Relaxed structures: YScN2

The outermost plane of Y on both faces of a (110) film of YScN2 was replaced by Al, Ga or In. The film has 16 atoms in its cell. They relaxed, at the in-plane lattice that an earlier step gave it.

A (110) film of YScN2, about 10 Å thick ({100} on the underlying cubic axes), relaxed in PBE (Quantum ESPRESSO):
16
Lattice="4.7218 0 0 0 4.7364 0 0 0 20.1046" pbc="T T F"
N 0 0 6.514
Y 0 2.368 6.45
Sc 2.361 0 6.697
N 2.361 2.368 6.688
N 2.361 0 8.824
N 0 2.368 8.837
Sc 2.361 2.368 8.822
Y 0 0 8.883
Y 0 2.368 11.222
N 0 0 11.268
Sc 2.361 0 11.282
N 2.361 2.368 11.28
N 2.361 0 13.417
Sc 2.361 2.368 13.408
N 0 2.368 13.591
Y 0 0 13.654

A (110) film of YScN2, about 10 Å thick ({100} on the underlying cubic axes), with Al for the outermost Y, relaxed in PBE (Quantum ESPRESSO):
16
Lattice="4.7218 0 0 0 4.7364 0 0 0 20.1978" pbc="T T F"
N 0 0 6.641
Sc 2.361 0 6.692
N 2.361 2.368 6.777
Al 0 2.368 6.895
N 0 2.368 8.84
Y 0 0 8.915
N 2.361 0 8.898
Sc 2.361 2.368 8.881
Sc 2.361 0 11.317
Y 0 2.368 11.283
N 2.361 2.368 11.3
N 0 0 11.358
Al 0 0 13.302
N 2.361 0 13.42
Sc 2.361 2.368 13.506
N 0 2.368 13.557

A (110) film of YScN2, about 10 Å thick ({100} on the underlying cubic axes), with Ga for the outermost Y, relaxed in PBE (Quantum ESPRESSO):
16
Lattice="4.7218 0 0 0 4.7364 0 0 0 20.1978" pbc="T T F"
N 0 0 6.61
Sc 2.361 0 6.675
Ga 0 2.368 6.835
N 2.361 2.368 6.768
Y 0 0 8.899
N 2.361 0 8.871
N 0 2.368 8.893
Sc 2.361 2.368 8.877
N 0 0 11.304
Sc 2.361 0 11.321
Y 0 2.368 11.299
N 2.361 2.368 11.327
Ga 0 0 13.363
N 2.361 0 13.429
Sc 2.361 2.368 13.523
N 0 2.368 13.588

A (110) film of YScN2, about 10 Å thick ({100} on the underlying cubic axes), with In for the outermost Y, relaxed in PBE (Quantum ESPRESSO):
16
Lattice="4.7218 0 0 0 4.7364 0 0 0 20.1978" pbc="T T F"
N 0 0 6.526
In 0 2.368 6.571
Sc 2.361 0 6.66
N 2.361 2.368 6.715
N 2.361 0 8.808
Sc 2.361 2.368 8.847
Y 0 0 8.897
N 0 2.368 8.945
N 0 0 11.253
Y 0 2.368 11.301
Sc 2.361 0 11.351
N 2.361 2.368 11.39
N 2.361 0 13.483
Sc 2.361 2.368 13.537
In 0 0 13.627
N 0 2.368 13.671
